Relaxed structures from a DFT study of interstitial Co in InN (P63mc)

They can include metastable forms and reference structures, such as a clean host or a free molecule. Learned potentials proposed many of the starting structures, and made any amorphous part.

A periodic cell (CoIn36N36, charge +3, atomic moments summing to 3.6 μB), relaxed in r2SCAN:
73
Lattice="10.6423 0 0 5.3212 9.2165 0 0 0 11.4437" pbc="T T T"
Co 10.638 0 1.738
N 10.65 1.873 2.116
N 3.592 2.082 2.113
N 7.06 2.085 2.115
N 5.329 5.082 2.113
N 8.865 5.126 2.142
N 12.434 5.125 2.142
N 10.649 8.216 2.139
N 6.943 8.299 2.125
N 14.35 8.292 2.123
In 10.647 4.126 2.829
In 8.891 7.17 2.829
In 12.404 7.17 2.832
In 5.326 1.042 2.852
In 3.559 4.103 2.853
In 7.097 4.106 2.854
In 1.979 1.153 3.038
In 8.671 1.162 3.045
In 5.332 6.936 3.048
N 5.329 1.046 5.005
N 3.561 4.11 5.007
N 7.099 4.111 5.009
N 10.651 4.096 4.974
N 8.861 7.195 4.973
N 12.44 7.195 4.975
N 1.794 1.05 5.117
N 8.862 1.051 5.122
N 5.33 7.165 5.123
In 8.875 5.137 5.684
In 12.428 5.136 5.683
In 10.651 8.215 5.683
In 3.596 2.088 5.768
In 7.061 2.09 5.77
In 10.652 2.091 5.763
In 5.33 5.087 5.773
In 7.124 8.2 5.76
In 14.18 8.2 5.76
N 8.872 5.132 7.85
N 12.418 5.131 7.848
N 10.644 8.204 7.848
N 3.563 2.067 7.905
N 7.082 2.068 7.908
N 10.645 2.071 7.912
N 5.324 5.113 7.911
N 7.107 8.198 7.908
N 14.183 8.198 7.91
In 1.79 1.042 8.531
In 8.857 1.044 8.529
In 10.645 4.132 8.547
In 5.325 7.164 8.529
In 8.892 7.168 8.544
In 12.397 7.168 8.542
In 5.322 1.025 8.573
In 3.539 4.112 8.573
In 7.109 4.113 8.575
N 1.796 1.043 10.712
N 5.333 1.036 10.737
N 8.869 1.046 10.71
N 3.556 4.113 10.736
N 7.111 4.113 10.739
N 10.654 4.14 10.736
N 5.335 7.172 10.711
N 8.907 7.167 10.734
N 12.402 7.168 10.732
In 10.655 2.095 11.248
In 14.172 8.19 11.239
In 7.138 8.191 11.252
In 3.566 2.068 11.385
In 7.1 2.068 11.386
In 5.333 5.128 11.385
In 8.869 5.128 11.415
In 12.441 5.128 11.413
In 10.655 8.224 11.411

A periodic cell (CoIn36N36, charge +1, atomic moments summing to 1.9 μB), relaxed in r2SCAN:
73
Lattice="10.6423 0 0 5.3212 9.2165 0 0 0 11.4437" pbc="T T T"
Co 0.015 0.018 1.732
N 10.659 1.961 2.119
N 3.596 2.057 2.13
N 7.075 2.057 2.131
N 5.335 5.074 2.132
N 8.88 5.103 2.145
N 12.428 5.101 2.145
N 7.051 8.216 2.119
N 10.652 8.179 2.145
N 14.252 8.208 2.131
In 5.335 1.009 2.838
In 3.561 4.087 2.842
In 7.107 4.086 2.843
In 10.652 4.072 2.823
In 8.872 7.154 2.821
In 12.428 7.152 2.823
In 1.937 1.087 2.989
In 8.73 1.08 2.989
In 5.329 7.005 2.98
N 5.34 1.018 5.002
N 3.569 4.09 5.005
N 7.112 4.09 5.006
N 10.661 4.081 4.986
N 8.88 7.165 4.986
N 12.439 7.164 4.986
N 1.811 1.027 5.098
N 8.867 1.027 5.099
N 5.34 7.144 5.094
In 3.602 2.063 5.745
In 7.079 2.063 5.745
In 10.661 2.06 5.73
In 5.34 5.081 5.745
In 8.888 5.114 5.685
In 12.435 5.113 5.685
In 7.129 8.175 5.734
In 10.661 8.186 5.685
In 14.193 8.175 5.732
N 3.577 2.048 7.89
N 7.091 2.047 7.892
N 10.654 2.045 7.884
N 5.334 5.096 7.892
N 8.88 5.108 7.853
N 12.43 5.107 7.854
N 7.114 8.177 7.887
N 10.654 8.184 7.854
N 14.193 8.176 7.885
In 1.797 1.02 8.526
In 8.87 1.018 8.53
In 5.332 7.15 8.539
In 5.333 1.006 8.578
In 3.555 4.091 8.577
In 7.113 4.091 8.576
In 10.654 4.098 8.551
In 12.416 7.15 8.552
In 8.892 7.15 8.552
N 1.816 1.032 10.687
N 5.342 1.015 10.742
N 8.869 1.027 10.692
N 3.568 4.095 10.741
N 7.113 4.093 10.74
N 10.66 4.106 10.725
N 5.338 7.153 10.704
N 8.902 7.152 10.724
N 12.417 7.151 10.724
In 10.664 2.054 11.319
In 7.131 8.187 11.328
In 14.188 8.182 11.335
In 3.568 2.045 11.402
In 7.116 2.044 11.402
In 5.342 5.123 11.406
In 8.883 5.111 11.418
In 12.439 5.11 11.418
In 10.66 8.19 11.418

A periodic cell (CoIn36N36, charge -1), relaxed in r2SCAN:
73
Lattice="10.6423 0 0 5.3212 9.2165 0 0 0 11.4437" pbc="T T T"
Co 10.652 0.066 1.808
N 10.643 2.005 2.116
N 3.574 2.06 2.132
N 7.069 2.064 2.13
N 5.318 5.088 2.128
N 8.863 5.121 2.135
N 12.425 5.112 2.135
N 7.025 8.208 2.123
N 10.651 8.19 2.141
N 14.262 8.229 2.139
In 5.325 1.016 2.835
In 3.549 4.094 2.835
In 7.097 4.098 2.834
In 10.642 4.102 2.806
In 8.855 7.171 2.806
In 12.438 7.161 2.807
In 1.926 1.069 2.998
In 8.737 1.099 3.003
In 5.337 7.023 2.977
N 5.327 1.019 5
N 3.552 4.092 4.999
N 7.099 4.093 5
N 10.648 4.09 4.975
N 8.871 7.168 4.974
N 12.429 7.168 4.975
N 1.8 1.033 5.111
N 8.852 1.033 5.118
N 5.328 7.142 5.097
In 3.592 2.066 5.739
In 7.064 2.067 5.742
In 10.649 2.07 5.725
In 5.327 5.079 5.736
In 8.877 5.12 5.68
In 12.42 5.121 5.683
In 7.12 8.176 5.722
In 10.652 8.185 5.683
In 14.18 8.178 5.725
N 8.87 5.119 7.85
N 3.571 2.056 7.883
N 7.077 2.055 7.887
N 10.643 2.057 7.876
N 5.323 5.093 7.88
N 12.419 5.119 7.854
N 7.106 8.183 7.872
N 10.646 8.188 7.854
N 14.184 8.182 7.876
In 1.786 1.025 8.512
In 8.86 1.024 8.515
In 5.323 7.15 8.515
In 5.322 1.01 8.577
In 3.541 4.096 8.574
In 7.103 4.097 8.574
In 10.643 4.104 8.556
In 8.877 7.16 8.56
In 12.411 7.161 8.563
N 1.81 1.046 10.659
N 5.327 1.024 10.74
N 8.845 1.038 10.666
N 3.551 4.098 10.738
N 7.1 4.099 10.736
N 10.646 4.103 10.726
N 5.325 7.135 10.662
N 8.862 7.179 10.731
N 12.428 7.177 10.735
In 10.651 2.029 11.33
In 3.552 2.048 11.4
In 7.106 2.05 11.401
In 5.328 5.127 11.4
In 8.871 5.128 11.411
In 12.424 5.125 11.41
In 7.065 8.215 11.358
In 10.646 8.194 11.412
In 14.231 8.208 11.356

A periodic cell (CoIn36N36, charge -1, atomic moments summing to 1.9 μB), relaxed in r2SCAN:
73
Lattice="10.6423 0 0 5.3212 9.2165 0 0 0 11.4437" pbc="T T T"
Co 0.006 0.008 1.725
N 10.65 1.989 2.118
N 3.588 2.07 2.127
N 7.067 2.069 2.126
N 5.327 5.082 2.126
N 8.87 5.121 2.143
N 12.421 5.12 2.142
N 7.042 8.229 2.12
N 10.646 8.195 2.142
N 14.244 8.221 2.123
In 5.326 1.022 2.838
In 3.549 4.098 2.838
In 7.1 4.097 2.84
In 10.644 4.088 2.821
In 8.863 7.172 2.819
In 12.422 7.17 2.821
In 1.917 1.108 2.984
In 8.734 1.101 2.982
In 5.32 7.01 2.979
N 5.326 1.024 5.002
N 3.553 4.093 5.002
N 7.098 4.094 5.004
N 10.647 4.088 4.985
N 8.867 7.171 4.984
N 12.427 7.169 4.985
N 1.793 1.03 5.097
N 8.858 1.031 5.097
N 5.326 7.147 5.095
In 3.586 2.065 5.739
In 7.069 2.065 5.74
In 10.649 2.068 5.731
In 5.327 5.082 5.739
In 8.877 5.121 5.681
In 12.422 5.12 5.683
In 7.118 8.181 5.73
In 10.649 8.19 5.682
In 14.18 8.181 5.73
N 3.567 2.055 7.887
N 7.084 2.055 7.888
N 10.646 2.057 7.884
N 5.325 5.1 7.887
N 8.871 5.118 7.85
N 12.421 5.117 7.852
N 7.106 8.185 7.884
N 10.646 8.192 7.852
N 14.185 8.185 7.884
In 1.785 1.026 8.524
In 8.862 1.025 8.526
In 5.323 7.154 8.527
In 5.324 1.012 8.573
In 3.543 4.097 8.573
In 7.105 4.098 8.573
In 10.644 4.108 8.552
In 8.883 7.158 8.552
In 12.407 7.158 8.552
N 1.798 1.037 10.684
N 5.327 1.024 10.736
N 8.856 1.035 10.687
N 3.55 4.099 10.736
N 7.1 4.098 10.735
N 10.646 4.117 10.723
N 5.325 7.15 10.687
N 8.887 7.161 10.723
N 12.404 7.161 10.723
In 10.65 2.064 11.328
In 7.113 8.19 11.329
In 14.183 8.187 11.331
In 3.553 2.05 11.402
In 7.103 2.05 11.401
In 5.328 5.124 11.402
In 8.869 5.121 11.419
In 12.426 5.121 11.417
In 10.647 8.199 11.418

A periodic cell (CoIn36N36, atomic moments summing to 1.2 μB), relaxed in r2SCAN:
73
Lattice="10.6423 0 0 5.3212 9.2165 0 0 0 11.4437" pbc="T T T"
Co 0.013 0.01 1.738
N 10.661 1.972 2.122
N 3.596 2.057 2.129
N 7.076 2.058 2.128
N 5.336 5.072 2.129
N 8.88 5.107 2.146
N 12.431 5.108 2.145
N 7.048 8.218 2.12
N 10.655 8.183 2.145
N 14.257 8.209 2.127
In 5.336 1.01 2.84
In 3.56 4.087 2.84
In 7.109 4.087 2.843
In 10.655 4.078 2.823
In 8.873 7.159 2.82
In 12.432 7.158 2.824
In 1.933 1.093 2.989
In 8.737 1.091 2.988
In 5.332 7 2.983
N 5.338 1.017 5.004
N 3.566 4.088 5.003
N 7.11 4.088 5.007
N 10.66 4.082 4.987
N 8.878 7.165 4.985
N 12.439 7.164 4.987
N 1.808 1.025 5.099
N 8.869 1.026 5.1
N 5.338 7.142 5.097
In 3.599 2.061 5.743
In 7.08 2.06 5.744
In 10.66 2.062 5.732
In 5.338 5.076 5.743
In 8.888 5.115 5.685
In 12.434 5.113 5.685
In 7.129 8.174 5.733
In 10.66 8.184 5.685
In 14.191 8.175 5.733
N 3.577 2.047 7.89
N 7.093 2.047 7.891
N 10.655 2.047 7.885
N 5.335 5.094 7.89
N 8.881 5.11 7.854
N 12.431 5.109 7.854
N 7.116 8.177 7.886
N 10.655 8.184 7.854
N 14.195 8.178 7.887
In 1.796 1.019 8.527
In 8.872 1.019 8.529
In 5.333 7.148 8.532
In 5.333 1.005 8.576
In 3.554 4.089 8.575
In 7.114 4.09 8.575
In 10.655 4.099 8.553
In 12.417 7.15 8.554
In 8.893 7.151 8.555
N 1.811 1.03 10.687
N 5.34 1.014 10.74
N 8.869 1.027 10.691
N 3.564 4.091 10.739
N 7.113 4.091 10.738
N 10.659 4.107 10.725
N 5.337 7.145 10.693
N 8.9 7.152 10.726
N 12.417 7.152 10.725
In 10.663 2.055 11.328
In 7.125 8.184 11.33
In 14.193 8.18 11.334
In 3.566 2.042 11.402
In 7.115 2.042 11.402
In 5.34 5.118 11.403
In 8.882 5.111 11.42
In 12.439 5.111 11.419
In 10.66 8.19 11.42

A periodic cell (CoIn36N36, charge +2, atomic moments summing to 2.8 μB), relaxed in r2SCAN:
73
Lattice="10.6423 0 0 5.3212 9.2165 0 0 0 11.4437" pbc="T T T"
Co 10.551 0.002 1.798
N 10.659 1.922 2.117
N 3.587 2.08 2.124
N 7.059 2.085 2.12
N 5.326 5.085 2.121
N 8.867 5.126 2.142
N 12.427 5.126 2.141
N 10.648 8.212 2.141
N 6.989 8.274 2.121
N 14.3 8.259 2.127
In 5.323 1.038 2.847
In 3.553 4.105 2.849
In 7.096 4.108 2.847
In 10.646 4.108 2.816
In 8.877 7.178 2.817
In 12.413 7.174 2.821
In 1.954 1.114 3.004
In 8.687 1.176 3.048
In 5.372 6.966 3.026
N 5.329 1.044 5.005
N 3.559 4.11 5.007
N 7.102 4.111 5.007
N 10.652 4.099 4.971
N 8.869 7.191 4.973
N 12.441 7.193 4.973
N 1.799 1.047 5.102
N 8.861 1.056 5.131
N 5.335 7.163 5.116
In 8.88 5.138 5.681
In 12.426 5.138 5.681
In 7.129 8.2 5.749
In 10.654 8.21 5.681
In 14.186 8.197 5.747
In 3.59 2.084 5.758
In 7.059 2.091 5.768
In 10.662 2.09 5.75
In 5.329 5.09 5.762
N 8.872 5.132 7.848
N 12.42 5.132 7.848
N 10.647 8.205 7.849
N 3.562 2.065 7.901
N 7.079 2.07 7.906
N 10.651 2.071 7.899
N 5.325 5.112 7.902
N 7.111 8.198 7.896
N 14.188 8.199 7.899
In 1.788 1.037 8.542
In 8.863 1.046 8.524
In 5.332 7.166 8.53
In 12.404 7.171 8.545
In 5.32 1.025 8.578
In 3.54 4.111 8.574
In 7.109 4.115 8.579
In 10.646 4.128 8.55
In 8.89 7.171 8.553
N 1.794 1.039 10.714
N 5.332 1.038 10.742
N 8.868 1.054 10.693
N 3.555 4.112 10.738
N 7.109 4.113 10.742
N 10.655 4.135 10.73
N 5.343 7.167 10.699
N 8.902 7.172 10.73
N 12.413 7.175 10.729
In 10.656 2.088 11.296
In 7.129 8.194 11.319
In 14.19 8.2 11.26
In 3.559 2.064 11.395
In 7.106 2.064 11.39
In 5.331 5.133 11.392
In 8.873 5.133 11.413
In 12.437 5.133 11.412
In 10.655 8.218 11.412

A periodic cell (CoIn36N36, charge +1, atomic moments summing to 1.9 μB), relaxed in r2SCAN:
73
Lattice="10.6423 0 0 5.3212 9.2165 0 0 0 11.4437" pbc="T T T"
In 5.318 5.137 0.011
In 8.908 5.135 0.012
N 3.549 2.04 2.138
N 10.673 2.044 2.13
N 7.107 2.086 2.053
N 12.43 5.093 2.137
N 7.109 8.182 2.139
N 10.659 8.164 2.118
N 14.194 8.167 2.113
N 5.322 5.125 2.171
N 8.89 5.12 2.172
In 5.338 1.02 2.692
In 8.886 1.025 2.684
In 1.786 1.004 2.826
In 3.558 4.085 2.834
In 7.105 4.096 2.81
In 10.657 4.086 2.833
In 12.428 7.141 2.826
In 5.328 7.179 2.825
In 8.884 7.172 2.829
Co 7.144 0.572 4.702
N 1.8 1.012 4.997
N 5.382 0.957 4.969
N 8.882 0.981 4.963
N 3.592 4.048 5.005
N 10.634 4.05 5.002
N 7.102 4.269 4.98
N 12.432 7.04 5.005
N 5.336 7.202 4.994
N 8.881 7.188 4.997
In 3.578 2.01 5.677
In 10.668 2.019 5.683
In 12.433 5.013 5.705
In 5.29 5.186 5.696
In 8.924 5.168 5.697
In 7.112 8.188 5.706
In 10.66 8.069 5.758
In 14.202 8.078 5.758
In 7.083 2.487 6.028
N 3.576 2.021 7.838
N 10.644 2.022 7.842
N 5.323 5.125 7.862
N 8.889 5.121 7.861
N 12.428 5.072 7.869
N 7.108 8.179 7.868
N 10.665 8.169 7.897
N 14.193 8.171 7.898
N 7.103 2.121 8.075
In 1.788 1.013 8.544
In 5.316 0.994 8.588
In 8.895 1 8.576
In 3.57 4.069 8.56
In 10.644 4.071 8.56
In 12.429 7.115 8.571
In 5.337 7.168 8.58
In 8.877 7.164 8.578
In 7.105 4.215 8.668
N 1.794 1.02 10.709
N 5.334 1.011 10.742
N 8.894 1.015 10.733
N 3.576 4.087 10.724
N 10.652 4.09 10.723
N 12.435 7.139 10.723
N 5.343 7.168 10.734
N 8.885 7.166 10.733
N 7.112 4.151 10.793
In 7.114 2.072 11.341
In 3.558 2.045 11.408
In 10.671 2.045 11.4
In 12.435 5.097 11.414
In 7.116 8.193 11.415
In 10.67 8.171 11.4
In 14.199 8.175 11.395

A periodic cell (CoIn70N70, charge +2, atomic moments summing to 2.8 μB), relaxed in r2SCAN:
141
Lattice="10.6423 6.1444 -5.7219 3.5474 12.2887 5.7219 12.4161 -3.0722 5.7219" pbc="T T T"
Co 10.551 6.143 -3.904
N 8.973 5.176 -3.587
N 12.305 5.19 -3.586
N 10.651 8.058 -3.589
In 7.1 4.104 -2.889
In 10.678 3.868 -2.697
In 8.664 7.313 -2.679
In 12.609 7.264 -2.714
N 1.789 1.029 -0.729
N 7.12 4.112 -0.732
N 14.166 4.111 -0.724
N 17.719 4.103 -0.706
N 15.963 7.176 -0.7
N 10.644 10.213 -0.724
N 14.195 10.237 -0.701
N 12.414 13.296 -0.705
N 10.645 4.072 -0.604
N 8.847 7.185 -0.594
N 12.438 7.181 -0.612
In 3.559 2.055 -0.036
In 7.104 2.059 -0.021
In 14.187 2.057 -0.019
In 5.333 5.125 -0.02
In 8.862 5.115 0.038
In 12.427 5.119 0.045
In 15.948 5.128 -0.017
In 19.493 5.124 -0.035
In 10.649 8.203 0.045
In 17.737 8.197 0
In 8.873 11.261 -0.017
In 12.417 11.251 -0.015
In 15.966 11.263 0.001
In 14.184 14.322 -0.029
In 10.64 1.997 0.053
In 7.045 8.22 0.06
In 14.231 8.217 0.055
N 3.612 2.085 2.139
N 7.115 2.064 2.147
N 17.764 2.062 2.148
N 5.342 5.132 2.148
N 19.437 5.161 2.14
N 14.189 14.261 2.144
N 10.667 14.36 2.147
N 5.289 -1.008 2.159
N 10.646 2.042 2.201
N 14.203 2.057 2.152
N 1.77 5.084 2.159
N 8.869 5.122 2.187
N 12.406 5.122 2.194
N 15.933 5.13 2.152
N 7.088 8.202 2.205
N 10.638 8.188 2.193
N 14.187 8.194 2.204
N 17.715 8.201 2.166
N 21.288 8.16 2.161
N 12.408 11.242 2.153
N 15.958 11.245 2.167
N 8.881 11.276 2.152
N 19.506 11.263 2.172
N 17.711 14.359 2.162
In 12.435 1.033 2.847
In 15.977 1.029 2.837
In 23.058 7.156 2.841
In 21.281 10.23 2.847
In 8.879 13.326 2.836
In 19.498 13.319 2.847
In 17.716 16.4 2.835
In 5.37 1.035 2.856
In 8.866 1.023 2.865
In 3.579 4.13 2.856
In 7.096 4.099 2.869
In 10.636 4.093 2.877
In 14.18 4.095 2.867
In 17.683 4.103 2.852
In 5.316 7.169 2.868
In 8.863 7.168 2.876
In 12.413 7.169 2.881
In 15.958 7.167 2.875
In 19.479 7.208 2.861
In 10.635 10.238 2.866
In 14.184 10.242 2.876
In 17.734 10.241 2.861
In 7.11 10.256 2.851
In 12.395 13.272 2.852
In 15.982 13.27 2.86
N 10.619 -2.032 4.978
N 8.863 1.027 5.03
N 12.424 1.041 5.024
N 15.979 1.029 5.009
N 7.093 4.096 5.032
N 10.637 4.093 5.041
N 14.188 4.09 5.031
N 17.738 4.099 5.017
N 5.32 7.162 5.032
N 8.864 7.166 5.039
N 12.411 7.165 5.045
N 15.965 7.163 5.042
N 19.512 7.165 5.026
N 3.553 10.217 4.985
N 7.113 10.239 5.025
N 10.635 10.242 5.03
N 14.186 10.245 5.043
N 17.74 10.242 5.029
N 21.288 10.232 5.016
N 8.881 13.324 5.008
N 12.419 13.314 5.017
N 15.962 13.314 5.027
N 19.505 13.319 5.016
N 23.041 13.303 5.011
In 12.415 -1.004 5.592
In 5.337 11.254 5.614
In 24.815 14.327 5.56
In 10.635 2.048 5.71
In 14.208 2.047 5.709
In 8.865 5.12 5.724
In 12.413 5.115 5.717
In 15.956 5.113 5.715
In 7.092 8.188 5.71
In 10.636 8.194 5.717
In 14.186 8.191 5.717
In 17.737 8.197 5.715
In 8.876 11.282 5.709
In 12.404 11.265 5.713
In 15.968 11.264 5.715
In 19.517 11.269 5.698
In 23.06 11.253 5.696
In 21.273 14.346 5.696
N 12.411 5.106 7.886
N 15.955 5.095 7.881
N 10.626 8.197 7.886
N 14.18 8.187 7.892
N 17.743 8.19 7.886
N 12.387 11.274 7.879
N 15.963 11.272 7.888
N 19.525 11.275 7.868
In 12.395 7.158 8.548
In 15.964 7.151 8.53
In 17.75 10.247 8.534
In 14.17 10.251 8.524
In 14.179 4.08 8.569
In 10.62 10.241 8.567

A periodic cell (CoIn70N70, charge +3, atomic moments summing to 3.6 μB), relaxed in r2SCAN:
141
Lattice="10.6423 6.1444 -5.7219 3.5474 12.2887 5.7219 12.4161 -3.0722 5.7219" pbc="T T T"
Co 10.636 6.137 -3.952
N 9.031 5.214 -3.586
N 12.251 5.216 -3.579
N 10.642 8 -3.583
In 7.09 4.094 -2.879
In 10.643 3.834 -2.676
In 8.643 7.3 -2.677
In 12.642 7.3 -2.682
N 1.797 1.034 -0.73
N 7.127 4.113 -0.73
N 14.162 4.114 -0.721
N 17.718 4.104 -0.703
N 15.963 7.177 -0.697
N 10.646 10.207 -0.721
N 14.199 10.232 -0.697
N 12.415 13.289 -0.703
N 10.644 4.074 -0.597
N 8.852 7.18 -0.598
N 12.439 7.181 -0.6
In 3.572 2.06 -0.042
In 7.11 2.058 -0.015
In 14.186 2.055 -0.011
In 5.338 5.127 -0.015
In 15.95 5.133 -0.009
In 19.489 5.126 -0.032
In 17.738 8.197 0.009
In 12.422 11.246 -0.01
In 8.874 11.258 -0.011
In 15.969 11.26 0.009
In 14.186 14.312 -0.032
In 10.641 1.994 0.066
In 8.862 5.116 0.055
In 12.426 5.118 0.058
In 7.048 8.217 0.065
In 10.646 8.202 0.058
In 14.239 8.22 0.073
N 3.623 2.09 2.132
N 7.121 2.065 2.15
N 17.775 2.066 2.148
N 5.35 5.133 2.15
N 19.435 5.16 2.141
N 14.188 14.252 2.14
N 10.679 14.361 2.148
N 5.285 -1.003 2.161
N 10.649 2.044 2.211
N 14.209 2.06 2.158
N 1.775 5.076 2.162
N 8.872 5.122 2.197
N 12.408 5.121 2.201
N 15.933 5.132 2.157
N 7.095 8.2 2.21
N 10.639 8.186 2.201
N 14.189 8.192 2.216
N 17.716 8.199 2.174
N 21.288 8.153 2.165
N 12.412 11.233 2.156
N 15.959 11.243 2.174
N 8.89 11.275 2.158
N 19.505 11.261 2.18
N 17.706 14.359 2.165
In 12.439 1.04 2.848
In 15.982 1.032 2.838
In 7.121 10.252 2.847
In 8.887 13.325 2.837
In 5.38 1.039 2.863
In 8.869 1.024 2.872
In 3.591 4.137 2.863
In 7.101 4.099 2.878
In 10.639 4.095 2.887
In 14.181 4.098 2.875
In 17.678 4.106 2.859
In 5.322 7.168 2.871
In 8.867 7.165 2.887
In 12.415 7.168 2.892
In 15.961 7.167 2.888
In 19.477 7.208 2.87
In 23.059 7.174 2.853
In 10.641 10.233 2.875
In 14.188 10.239 2.888
In 17.734 10.238 2.871
In 21.28 10.228 2.853
In 12.396 13.257 2.859
In 15.982 13.264 2.87
In 19.499 13.314 2.853
In 17.745 16.382 2.852
N 10.624 -2.039 4.996
N 8.865 1.026 5.036
N 12.428 1.048 5.034
N 15.985 1.032 5.009
N 7.096 4.094 5.039
N 10.64 4.093 5.049
N 14.19 4.091 5.038
N 17.742 4.099 5.022
N 5.323 7.16 5.036
N 8.867 7.164 5.049
N 19.514 7.163 5.034
N 3.549 10.217 4.995
N 7.124 10.235 5.032
N 10.641 10.241 5.038
N 17.741 10.241 5.041
N 21.288 10.227 5.021
N 8.888 13.324 5.008
N 12.424 13.313 5.021
N 15.961 13.316 5.034
N 19.502 13.32 5.021
N 23.031 13.295 5.018
N 12.413 7.165 5.054
N 15.968 7.163 5.054
N 14.19 10.244 5.054
In 5.349 11.249 5.55
In 24.801 14.317 5.538
In 12.418 -0.996 5.551
In 10.633 2.051 5.715
In 14.218 2.051 5.713
In 8.867 5.118 5.732
In 12.415 5.115 5.724
In 15.96 5.113 5.722
In 7.094 8.18 5.715
In 10.638 8.193 5.725
In 14.187 8.19 5.724
In 17.74 8.196 5.724
In 23.061 11.242 5.697
In 8.887 11.286 5.713
In 12.409 11.264 5.722
In 15.969 11.264 5.724
In 19.52 11.27 5.7
In 21.267 14.348 5.697
N 12.411 5.1 7.893
N 15.958 5.09 7.889
N 10.624 8.196 7.893
N 14.177 8.184 7.904
N 17.746 8.188 7.902
N 12.389 11.274 7.889
N 15.964 11.274 7.902
N 19.536 11.278 7.871
In 15.961 7.146 8.526
In 12.39 7.152 8.548
In 14.17 10.248 8.527
In 17.759 10.253 8.524
In 14.18 4.076 8.571
In 10.622 10.24 8.572

A periodic cell (CoIn70N70, charge +1, atomic moments summing to 1.9 μB), relaxed in r2SCAN:
141
Lattice="10.6423 6.1444 -5.7219 3.5474 12.2887 5.7219 12.4161 -3.0722 5.7219" pbc="T T T"
Co 10.646 6.174 -3.998
N 8.917 5.144 -3.589
N 12.363 5.152 -3.588
N 10.645 8.13 -3.589
In 7.108 4.102 -2.887
In 10.638 3.937 -2.742
In 8.715 7.242 -2.734
In 12.574 7.25 -2.734
N 1.805 1.041 -0.748
N 7.111 4.105 -0.72
N 14.177 4.105 -0.716
N 17.727 4.101 -0.706
N 15.967 7.173 -0.701
N 10.645 10.222 -0.716
N 14.196 10.239 -0.701
N 12.417 13.301 -0.705
N 10.644 4.075 -0.625
N 8.85 7.179 -0.62
N 12.44 7.18 -0.62
In 10.643 2.01 0.032
In 3.563 2.056 -0.03
In 7.105 2.055 -0.019
In 14.192 2.053 -0.019
In 5.333 5.125 -0.018
In 8.863 5.115 0.026
In 12.424 5.115 0.026
In 15.956 5.125 -0.017
In 19.502 5.122 -0.024
In 7.06 8.213 0.036
In 10.644 8.2 0.025
In 14.228 8.214 0.042
In 17.741 8.195 -0.004
In 8.874 11.263 -0.019
In 12.417 11.256 -0.016
In 15.967 11.267 -0.003
In 14.187 14.33 -0.022
N 3.606 2.081 2.145
N 17.756 2.055 2.149
N 19.458 5.148 2.149
N 10.658 14.349 2.148
N 5.301 -1.015 2.158
N 10.646 2.042 2.186
N 7.115 2.058 2.151
N 14.203 2.053 2.151
N 1.772 5.098 2.158
N 5.338 5.132 2.152
N 8.869 5.121 2.182
N 12.411 5.119 2.182
N 15.944 5.126 2.153
N 7.091 8.199 2.189
N 10.639 8.188 2.181
N 14.193 8.195 2.195
N 17.727 8.197 2.164
N 21.291 8.171 2.158
N 12.411 11.246 2.153
N 8.879 11.272 2.151
N 15.962 11.253 2.164
N 19.511 11.263 2.165
N 14.188 14.281 2.15
N 17.724 14.35 2.158
In 12.432 1.03 2.84
In 15.977 1.027 2.838
In 17.7 4.098 2.848
In 23.06 7.15 2.841
In 21.287 10.232 2.842
In 7.107 10.252 2.843
In 8.878 13.322 2.839
In 12.401 13.283 2.848
In 19.506 13.317 2.842
In 17.722 16.393 2.84
In 5.361 1.03 2.852
In 8.871 1.02 2.86
In 3.572 4.126 2.853
In 7.096 4.097 2.863
In 10.639 4.093 2.866
In 14.184 4.094 2.858
In 5.317 7.172 2.862
In 8.864 7.168 2.866
In 12.415 7.168 2.866
In 15.965 7.165 2.866
In 19.496 7.193 2.855
In 10.638 10.237 2.857
In 14.188 10.244 2.867
In 17.738 10.241 2.854
In 15.977 13.289 2.854
N 10.622 -2.035 4.981
N 8.867 1.025 5.027
N 12.425 1.04 5.012
N 15.978 1.031 5.01
N 7.094 4.095 5.029
N 10.64 4.093 5.031
N 14.19 4.091 5.024
N 17.739 4.099 5.016
N 5.321 7.166 5.028
N 8.866 7.166 5.031
N 12.413 7.165 5.031
N 15.967 7.164 5.032
N 19.514 7.168 5.022
N 3.549 10.22 4.989
N 7.113 10.239 5.014
N 10.639 10.24 5.023
N 14.188 10.243 5.033
N 17.742 10.242 5.023
N 21.291 10.233 5.01
N 8.883 13.32 5.01
N 12.42 13.312 5.016
N 15.966 13.314 5.022
N 19.509 13.318 5.011
N 23.043 13.303 5.002
In 12.422 -1.007 5.611
In 5.34 11.262 5.621
In 24.812 14.328 5.619
In 10.641 2.046 5.708
In 14.204 2.047 5.708
In 8.868 5.119 5.717
In 12.415 5.116 5.711
In 15.959 5.114 5.712
In 7.093 8.192 5.708
In 10.639 8.193 5.711
In 14.188 8.19 5.708
In 17.739 8.195 5.709
In 8.875 11.277 5.709
In 12.408 11.264 5.709
In 15.968 11.264 5.708
In 19.521 11.269 5.692
In 23.061 11.257 5.698
In 21.28 14.342 5.698
N 12.415 5.111 7.879
N 15.958 5.103 7.877
N 10.634 8.196 7.878
N 14.183 8.188 7.878
N 17.741 8.19 7.879
N 12.396 11.27 7.875
N 15.964 11.269 7.879
N 19.529 11.275 7.86
In 15.961 7.157 8.54
In 14.177 10.245 8.534
In 17.753 10.249 8.529
In 14.183 4.085 8.568
In 12.404 7.161 8.55
In 10.629 10.24 8.568
